Hexagonal Co5Ni from first principles

The starting structure is a calculated one from the Alexandria database (agm003203646).

The geometry is from r2SCAN (our DFT code, 500 eV cutoff) under symmetry constraints. Single-point runs followed with the hybrid HSE06 (our DFT code). Values from PBEsol (our DFT code) and the machine-learned potential PET-OMat-S follow a separate relaxation.

Computing times, on virtual CPUs of a shared AMD EPYC server
Method | k-points | One run
r2SCAN (our DFT code) | 10×10×9 | 2 min on 1 CPU
r2SCAN (VASP) | 10×10×9 | not given
PBEsol (our DFT code) | 10×10×9 | 81 s on 1 CPU
r2SCAN+rVV10 (our DFT code) | 10×10×9 | 68 s on 1 CPU
HSE06 (our DFT code) | 10×10×9 | 4.2 min on 16 CPUs
PET-OMat-S | n/a | under 1 s on 1 CPU
PBEsol+DMFT (w2dynamics) | 8×10×10 | not given
One run is the wall time to compute the 6-atom cell from scratch, at fixed geometry with those k-points, plus any analysis of its bands, orbitals and charges, which differs between methods. DMFT's k-points and times are for primitive cells, which can have fewer atoms, and one run covers its bands and all the iterations of its loop.

r2SCAN tends to overstate a metal's moments. HSE06 tends to make a metal's bands too wide and its moments too large, so a GGA is often nearer to measurement. The density of states is a broadened average over interpolated bands, and can be 20% or more from the value at the Fermi level itself. Bulk Co5Ni was computed with parallel spins. At its relaxed geometry under PBEsol, the lower of two antiparallel starts ends about 120 meV per magnetic atom higher, and no other order was tried.

The crystal is hexagonal (P-62m). Its primitive cell in POSCAR format:
Co5Ni
1.0
4.2868 0 0
-2.1434 3.7125 0
0 0 3.9922
Co Ni
5 1
Direct
0.3333 0.6667 0
0.6667 0.3333 0
0.333 0 0.5
0.667 0.667 0.5
0 0.333 0.5
0 0 0

Property | r2SCAN | HSE06 | PBEsol | PET-OMat-S
Formation energy (eV/atom) | −0.017 | n/a | −0.010 | −0.006
Spin moment per atom (μB) | 1.58 | 1.68 | 1.43 | n/a
Volume per atom (Å³) | 10.59 | n/a | 10.36 | 10.78
Bulk modulus (GPa) | n/a | n/a | 244 | 153
Density of states at E_F (states/eV per atom) | 0.80 | 0.51 | 0.84 | n/a
Shear modulus (GPa) | n/a | n/a | 120 | 95
Debye temperature from elasticity (K) | n/a | n/a | 543 | 484
Highest phonon at Γ (cm⁻¹) | n/a | n/a | 303 | 274

It has no band gap in r2SCAN, and the states at the Fermi level are mainly Co d. It has none in HSE06 either. Dynamical mean-field theory (PBEsol+DMFT in w2dynamics; U = 7.3 eV and J = 0.88 eV on Co d; U = 8.5 eV and J = 0.93 eV on Ni d) describes the paramagnet at 600 K. Such results depend on U and J. The paramagnet is a Fermi liquid. It has a mass enhancement of 2.2 and unscreened d moments of up to 0.8 μB.

At 0 K, PBEsol finds no imaginary vibration at the zone centre.